Computed properties of Lu2AsTe (R-3m)

This crystal was modelled from Sc2AsTe (R-3m) by replacing Sc by Lu.

How was it computed?
Our DFT code relaxed the cell in r2SCAN, with our DFT code's soft PAW datasets, plane waves to 500 eV, Gaussian smearing of 0.1 eV. A copy was also relaxed with the hybrid HSE06 (our DFT code), PBEsol (our DFT code) and the machine-learned potential PET-MAD-S 1.6.

Computing times, on virtual CPUs of a shared Intel Xeon server
Method | k-points | One run
r2SCAN (our DFT code) | 11×11×11 | 2.3 min on 2 CPUs
r2SCAN (VASP) | 11×11×11 | not given
PBEsol (our DFT code) | 11×11×11 | 2 min on 2 CPUs
r2SCAN+SOC (our DFT code) | 11×11×11 | 4.7 min on 4 CPUs
OFR2 (VASP) | 11×11×11 | not given
HSE06 (our DFT code) | 9×9×9 | 2.9 min on 8 CPUs
PET-MAD-S 1.6 | n/a | under 1 s on 1 CPU
One run is the wall time to compute the 4-atom cell from scratch, at fixed geometry with those k-points, plus any analysis of its bands, orbitals and charges, which differs between methods.

HSE06 tends to make a metal's bands too wide and its moments too large, so a GGA is often nearer to measurement. The density of states is a broadened average over interpolated bands, and can be 20% or more from the value at the Fermi level itself.

Where are the atoms?
data_Lu2AsTe
_symmetry_space_group_name_H-M 'R-3m'
_symmetry_Int_Tables_number 166
_cell_length_a 4.099
_cell_length_b 4.099
_cell_length_c 20.67
_cell_angle_alpha 90
_cell_angle_beta 90
_cell_angle_gamma 120
loop_
_atom_site_label
_atom_site_fract_x
_atom_site_fract_y
_atom_site_fract_z
Lu1 0 0 0.2617
As1 0 0 0
Te1 0 0 0.5

What does the calculation predict?
Property | Method and value
Formation energy (eV/atom) | r2SCAN gives −1.581, HSE06 gives −1.569, PBEsol gives −1.383, PET-MAD-S 1.6 gives −1.588
Volume per atom (Å³) | r2SCAN gives 25.07, HSE06 gives 25.26, PBEsol gives 24.23, PET-MAD-S 1.6 gives 24.83
Bulk modulus (GPa) | PBEsol gives 78, PET-MAD-S 1.6 gives 78
Density of states at E_F (states/eV per atom) | r2SCAN gives 0.34, HSE06 gives 0.30, PBEsol gives 0.34
Shear modulus (GPa) | PBEsol gives 48, PET-MAD-S 1.6 gives 46
Debye temperature from elasticity (K) | PBEsol gives 258, PET-MAD-S 1.6 gives 253

It has no band gap in r2SCAN, and the states at the Fermi level are mainly Lu d. It has none in HSE06 either.

What is known of its stability?
At 0 K, r2SCAN finds no imaginary vibration at the zone centre.